Monoclinic Ti4SiGeW2C8 from first principles

Ti4SiGeW2C8 was built from Ti2SiMoC4 (P3m1; itself made from SiC by substitution) by replacing Mo by W, then replacing 50% of the Si by Ge in an ordered pattern.

How was it computed?
r2SCAN: meta-GGA DFT (our DFT code), gave the structure
HSE06: hybrid DFT (our DFT code), at the r2SCAN geometry
PBEsol: plane-wave DFT (our DFT code), relaxed for itself

Computing times, on virtual CPUs of a shared AMD EPYC server
Method | k-points | One run
r2SCAN (our DFT code) | 9×9×9 | 2.7 min on 4 CPUs
r2SCAN (VASP) | 9×9×9 | not given
PBEsol (our DFT code) | 9×9×9 | 2.7 min on 2 CPUs
r2SCAN+rVV10 (our DFT code) | 9×9×9 | 3.3 min on 2 CPUs
OFR2 (VASP) | 9×9×9 | not given
HSE06 (our DFT code) | 9×9×9 | 4.1 min on 16 CPUs
One run is the wall time to compute the 16-atom cell from scratch, at fixed geometry with those k-points, plus any analysis of its bands, orbitals and charges, which differs between methods.

The formation energy's elemental references include diamond-cubic C. HSE06 tends to make a metal's bands too wide and its moments too large, so a GGA is often nearer to measurement. The density of states is a broadened average over interpolated bands, and can be 20% or more from the value at the Fermi level itself.

Where are the atoms?
data_Ti4SiGeW2C8
_symmetry_space_group_name_H-M 'Cm'
_symmetry_Int_Tables_number 8
_cell_length_a 22.531
_cell_length_b 3.258
_cell_length_c 5.643
_cell_angle_alpha 90
_cell_angle_beta 104.45
_cell_angle_gamma 90
loop_
_atom_site_label
_atom_site_fract_x
_atom_site_fract_y
_atom_site_fract_z
C1 0.8758 0 0.5406
C2 0.375 0 0.0432
C3 0.1217 0 0.4665
C4 0.6227 0 0.9452
C5 0.2497 0 0.2502
C6 0.7506 0 0.7496
C7 0.0029 0 0.003
C8 0.5069 0 0.5065
Ge1 0.095 0 0.0948
Si1 0.5943 0 0.5952
Ti1 0.9711 0 0.6356
Ti2 0.47 0 0.1389
Ti3 0.2169 0 0.5516
Ti4 0.7175 0 0.0495
W1 0.3405 0 0.3416
W2 0.8413 0 0.8401

What does the calculation predict?
Property | r2SCAN | HSE06 | PBEsol
Formation energy (eV/atom) | −0.045 | n/a | 0.098
Volume per atom (Å³) | 12.54 | n/a | 12.37
Density of states within 0.4 eV of E_F (states/eV per atom) | 0.29 | 0.24 | 0.31

It has no band gap in r2SCAN, and the states at the Fermi level are mainly W d and Ti d. It has none in HSE06 either.

What is known of its stability?
At 0 K, PBEsol finds no imaginary vibration at the zone centre.